Relaxed structures: Cd2SnS3

One point defect at a time was put into Cd2SnS3: S vacancy (next to 3 Cd and 3 Sn); Cd-on-Sn antisite; Ar interstitial. The perfect cell has 24 atoms. Its lattice was held, and the atoms relaxed.

Cd2SnS3 (P-3m1), relaxed in r2SCAN:
{"group": "P-3m1", "cell": {"a": 3.948, "c": 9.639}, "sites": [["Cd", "2d", "1/3", "2/3", 0.3404], ["S", "1b", 0, 0, 0.5], ["S", "2d", "1/3", "2/3", 0.818], ["Sn", "1a", 0, 0, 0]]}

A neutral S vacancy (next to 3 Cd and 3 Sn) in Cd2SnS3 (P-3m1), 24-atom cell, relaxed in r2SCAN:
{"group": "P3m1", "cell": {"a": 7.896, "c": 9.639}, "sites": [["Cd", "1b", "1/3", "2/3", 0.648], ["Cd", "1c", "2/3", "1/3", 0.3271], ["Cd", "3d", 0.1566, 0.3132, 0.3459], ["Cd", "3d", 0.3446, 0.1723, 0.6635], ["S", "1a", 0, 0, 0.5282], ["S", "1c", "2/3", "1/3", 0.8019], ["S", "3d", 0.0096, 0.5048, 0.4842], ["S", "3d", 0.1732, 0.3465, 0.8207], ["S", "3d", 0.322, 0.161, 0.1863], ["Sn", "1a", 0, 0, 0.0086], ["Sn", "3d", 0.0443, 0.5221, 0.0008]]}

A neutral S vacancy (next to 3 Cd and 3 Sn) in Cd2SnS3 (P-3m1), 24-atom cell, relaxed in PBEsol:
{"group": "P3m1", "cell": {"a": 7.821, "c": 9.509}, "sites": [["Cd", "1a", 0, 0, 0.6516], ["Cd", "1b", "1/3", "2/3", 0.3332], ["Cd", "3d", 0.0101, 0.5051, 0.6648], ["Cd", "3d", 0.3504, 0.1752, 0.3432], ["S", "1b", "1/3", "2/3", 0.831], ["S", "1c", "2/3", "1/3", 0.5115], ["S", "3d", 0.1651, 0.3301, 0.4897], ["S", "3d", 0.3278, 0.1639, 0.8173], ["S", "3d", 0.5005, 0.001, 0.1764], ["Sn", "1c", "2/3", "1/3", 0.9938], ["Sn", "3d", 0.1519, 0.3038, 0.0078]]}

A neutral Cd-on-Sn antisite in Cd2SnS3 (P-3m1), 24-atom cell, relaxed in r2SCAN:
{"group": "P-3m1", "cell": {"a": 7.896, "c": 9.639}, "sites": [["Cd", "1a", 0, 0, 0], ["Cd", "2d", "1/3", "2/3", 0.6632], ["Cd", "6i", 0.1661, 0.3322, 0.3393], ["S", "1b", 0, 0, 0.5], ["S", "2d", "1/3", "2/3", 0.1815], ["S", "3f", 0, 0.5, 0.5], ["S", "6i", 0.1624, 0.3248, 0.824], ["Sn", "3e", 0, 0.5, 0]]}

A neutral Cd-on-Sn antisite in Cd2SnS3 (P-3m1), 24-atom cell, relaxed in PBEsol:
{"group": "P-3m1", "cell": {"a": 7.821, "c": 9.509}, "sites": [["Cd", "1a", 0, 0, 0], ["Cd", "2d", "1/3", "2/3", 0.6641], ["Cd", "6i", 0.1662, 0.3324, 0.3395], ["S", "1b", 0, 0, 0.5], ["S", "2d", "1/3", "2/3", 0.1817], ["S", "3f", 0, 0.5, 0.5], ["S", "6i", 0.1622, 0.3244, 0.8238], ["Sn", "3e", 0, 0.5, 0]]}

A neutral Ar interstitial in Cd2SnS3 (P-3m1), 24-atom cell, relaxed in r2SCAN:
25
Lattice="7.8962 0 0 -3.9481 6.8383 0 0 0 9.6392" pbc="T T T"
S 2.283 1.083 1.418
S 5.615 1.081 1.415
S 3.948 4.535 1.595
S 0 4.826 1.97
Ar -0.001 1.915 2.877
Cd -2.094 5.899 3.053
Cd 2.094 5.899 3.054
Cd 3.949 2.239 3.169
Cd 0 4.158 4.473
S 3.949 6.381 4.697
S 2.184 3.068 4.884
S 5.713 3.068 4.884
S 0.001 6.699 5.014
Cd 1.829 0.97 6.243
Cd 6.069 0.97 6.242
Cd 3.947 4.313 6.272
Cd -0.001 4.799 7.218
S -2.277 5.7 7.747
S 2.276 5.701 7.749
S -0.001 2.264 7.766
S 3.947 2.256 8.112
Sn 3.948 6.835 9.535
Sn 2.046 3.328 9.606
Sn 5.851 3.327 9.605
Sn -0.001 6.702 9.631

A neutral Ar interstitial in Cd2SnS3 (P-3m1), 24-atom cell, relaxed in PBEsol:
25
Lattice="7.8211 0 0 -3.9105 6.7733 0 0 0 9.5089" pbc="T T T"
S 2.242 1.063 1.39
S 5.579 1.063 1.39
S 3.91 4.455 1.632
S 0 4.739 1.839
Ar 0 1.881 2.886
Cd -2.074 5.839 3.008
Cd 2.074 5.839 3.008
Cd 3.91 2.193 3.154
Cd 0 4.191 4.353
S 3.911 6.328 4.672
S 2.143 3.072 4.842
S 5.678 3.071 4.842
S 0 6.728 4.841
Cd 1.831 0.97 6.177
Cd 5.99 0.97 6.177
Cd 3.911 4.292 6.211
Cd 0 4.627 7.057
S 0 2.165 7.743
S -2.205 5.643 7.665
S 2.206 5.642 7.665
S 3.91 2.221 7.953
Sn 0 6.665 9.403
Sn 0 0.005 9.481
Sn 2.009 3.324 9.486
Sn 5.812 3.324 9.486
